Relaxed structures: MgZnGaAl3O8

Biaxial strain was applied to MgZnGaAl3O8 in the (0001) plane. Positive strain is tensile. The atoms and the rest of the lattice relaxed, so that the only stress is the imposed one.

MgZnGaAl3O8 (R3m), -1.6% biaxial strain in the (0001) plane, relaxed in PBEsol (VASP):
{"group": "R3m", "cell": {"a": 5.661, "c": 14.386}, "sites": [["Al", "9b", 0.1676, 0.3353, 0.3331], ["Ga", "3a", 0, 0, 0.5006], ["Mg", "3a", 0, 0, 0.8722], ["O", "3a", 0, 0, 0.2641], ["O", "3a", 0, 0, 0.7361], ["O", "9b", 0.0293, 0.5147, 0.2575], ["O", "9b", 0.1821, 0.3641, 0.0758], ["Zn", "3a", 0, 0, 0.1279]]}

MgZnGaAl3O8 (R3m), -0.8% biaxial strain in the (0001) plane, relaxed in PBEsol (VASP):
{"group": "R3m", "cell": {"a": 5.707, "c": 14.32}, "sites": [["Al", "9b", 0.1677, 0.3353, 0.3331], ["Ga", "3a", 0, 0, 0.5006], ["Mg", "3a", 0, 0, 0.8733], ["O", "3a", 0, 0, 0.2639], ["O", "3a", 0, 0, 0.7364], ["O", "9b", 0.0302, 0.5151, 0.2576], ["O", "9b", 0.1824, 0.3647, 0.0757], ["Zn", "3a", 0, 0, 0.1268]]}

MgZnGaAl3O8 (R3m), +0.8% biaxial strain in the (0001) plane, relaxed in PBEsol (VASP):
{"group": "R3m", "cell": {"a": 5.799, "c": 14.191}, "sites": [["Al", "9b", 0.0021, 0.5011, 0.0002], ["Ga", "3a", 0, 0, 0.4995], ["Mg", "3a", 0, 0, 0.1245], ["O", "3a", 0, 0, 0.2631], ["O", "3a", 0, 0, 0.7365], ["O", "9b", 0.0325, 0.5163, 0.2579], ["O", "9b", 0.1825, 0.3651, 0.0757], ["Zn", "3a", 0, 0, 0.8752]]}

MgZnGaAl3O8 (R3m), +1.6% biaxial strain in the (0001) plane, relaxed in PBEsol (VASP):
{"group": "R3m", "cell": {"a": 5.845, "c": 14.129}, "sites": [["Al", "9b", 0.0022, 0.5011, 0.0002], ["Ga", "3a", 0, 0, 0.4995], ["Mg", "3a", 0, 0, 0.1234], ["O", "3a", 0, 0, 0.2628], ["O", "3a", 0, 0, 0.7368], ["O", "9b", 0.0331, 0.5165, 0.258], ["O", "9b", 0.1829, 0.3659, 0.0756], ["Zn", "3a", 0, 0, 0.8761]]}

MgZnGaAl3O8 (R3m), +1.6% biaxial strain in the (0001) plane, other dimensions held, relaxed in PBEsol (VASP):
{"group": "R3m", "cell": {"a": 5.845, "c": 14.256}, "sites": [["Al", "9b", 0.0022, 0.5011, 0.0002], ["Ga", "3a", 0, 0, 0.4995], ["Mg", "3a", 0, 0, 0.1241], ["O", "3a", 0, 0, 0.2632], ["O", "3a", 0, 0, 0.7365], ["O", "9b", 0.0332, 0.5166, 0.258], ["O", "9b", 0.183, 0.366, 0.0756], ["Zn", "3a", 0, 0, 0.8755]]}
